Relaxed structures: Al5P3As2

Biaxial strain was applied to Al5P3As2 in the (0001) plane. Positive strain is tensile. Indices refer to the conventional cell of the ordered crystal (R3m). On the cubic axes of the simpler crystal in which P and As aren't told apart, (0001) is of the type {111}. The atoms and the rest of the lattice relaxed, so that the only stress is the imposed one.

Al5P3As2 (R3m), +1.5% biaxial strain in the (0001) plane, relaxed in PBEsol (VASP):
{"group": "R3m", "cell": {"a": 3.986, "c": 47.711}, "sites": [["Al", "3a", 0, 0, 0.1982], ["Al", "3a", 0, 0, 0.4014], ["Al", "3a", 0, 0, 0.6006], ["Al", "3a", 0, 0, 0.7998], ["Al", "3a", 0, 0, 0.9989], ["As", "3a", 0, 0, 0.0505], ["As", "3a", 0, 0, 0.2497], ["P", "3a", 0, 0, 0.4511], ["P", "3a", 0, 0, 0.6503], ["P", "3a", 0, 0, 0.8495]]}

Al5P3As2 (R3m), +3% biaxial strain in the (0001) plane, relaxed in PBEsol (VASP):
{"group": "R3m", "cell": {"a": 4.045, "c": 47.346}, "sites": [["Al", "3a", 0, 0, 0.0013], ["Al", "3a", 0, 0, 0.2004], ["Al", "3a", 0, 0, 0.3996], ["Al", "3a", 0, 0, 0.5989], ["Al", "3a", 0, 0, 0.802], ["As", "3a", 0, 0, 0.7501], ["As", "3a", 0, 0, 0.9493], ["P", "3a", 0, 0, 0.1503], ["P", "3a", 0, 0, 0.3495], ["P", "3a", 0, 0, 0.5487]]}

Al5P3As2 (R3m), +4.5% biaxial strain in the (0001) plane, relaxed in PBEsol (VASP):
{"group": "R3m", "cell": {"a": 4.104, "c": 47.001}, "sites": [["Al", "3a", 0, 0, 0.0014], ["Al", "3a", 0, 0, 0.2006], ["Al", "3a", 0, 0, 0.3998], ["Al", "3a", 0, 0, 0.5991], ["Al", "3a", 0, 0, 0.8022], ["As", "3a", 0, 0, 0.7498], ["As", "3a", 0, 0, 0.9491], ["P", "3a", 0, 0, 0.1501], ["P", "3a", 0, 0, 0.3493], ["P", "3a", 0, 0, 0.5486]]}

Al5P3As2 (R3m), +4.5% biaxial strain in the (0001) plane, other dimensions held, relaxed in PBEsol (VASP):
{"group": "R3m", "cell": {"a": 4.104, "c": 48.099}, "sites": [["Al", "3a", 0, 0, 0.0012], ["Al", "3a", 0, 0, 0.2003], ["Al", "3a", 0, 0, 0.3996], ["Al", "3a", 0, 0, 0.5988], ["Al", "3a", 0, 0, 0.8019], ["As", "3a", 0, 0, 0.7501], ["As", "3a", 0, 0, 0.9493], ["P", "3a", 0, 0, 0.1504], ["P", "3a", 0, 0, 0.3496], ["P", "3a", 0, 0, 0.5489]]}
